Relaxed structures: Sr2HfO4

In Sr2HfO4, a fraction x of the Hf atoms was replaced by Pb. Every composition used one cell of 14 atoms with 2 of these sites, and the atoms and the lattice relaxed.

Sr2HfO4 (Pbam), relaxed in CAM-B3LYP:
{"group": "Pbam", "cell": {"a": 6.043, "b": 10.312, "c": 3.361}, "sites": [["Hf", "2b", 0, 0, 0.5], ["O", "4g", 0.2131, 0.0453, 0], ["O", "4h", 0.1315, 0.8158, 0.5], ["Sr", "4g", 0.0655, 0.3203, 0]]}

Sr4HfPbO8 (P2/m), relaxed in PBEsol:
{"group": "P2/m", "cell": {"a": 6.076, "b": 3.405, "c": 10.15, "beta": 90.48}, "sites": [["Hf", "1h", 0.5, 0.5, 0.5], ["O", "2m", 0.2294, 0, 0.9504], ["O", "2m", 0.2893, 0, 0.4531], ["O", "2n", 0.1337, 0.5, 0.1957], ["O", "2n", 0.3684, 0.5, 0.6852], ["Pb", "1b", 0, 0.5, 0], ["Sr", "2m", 0.0727, 0, 0.678], ["Sr", "2m", 0.4305, 0, 0.1827]]}

Sr4HfPbO8 (P2/m), relaxed in CAM-B3LYP:
{"group": "P2/m", "cell": {"a": 6.093, "b": 3.419, "c": 10.267, "beta": 90.46}, "sites": [["Hf", "1h", 0.5, 0.5, 0.5], ["O", "2m", 0.2248, 0, 0.9517], ["O", "2m", 0.2893, 0, 0.4536], ["O", "2n", 0.1324, 0.5, 0.1902], ["O", "2n", 0.3688, 0.5, 0.6835], ["Pb", "1b", 0, 0.5, 0], ["Sr", "2m", 0.0703, 0, 0.6792], ["Sr", "2m", 0.4329, 0, 0.1812]]}

Sr2PbO4 (Pbam), relaxed in HSE06:
{"group": "Pbam", "cell": {"a": 6.139, "b": 10.147, "c": 3.495}, "sites": [["O", "4g", 0.2237, 0.0499, 0], ["O", "4h", 0.1321, 0.809, 0.5], ["Pb", "2b", 0, 0, 0.5], ["Sr", "4g", 0.0733, 0.3193, 0]]}
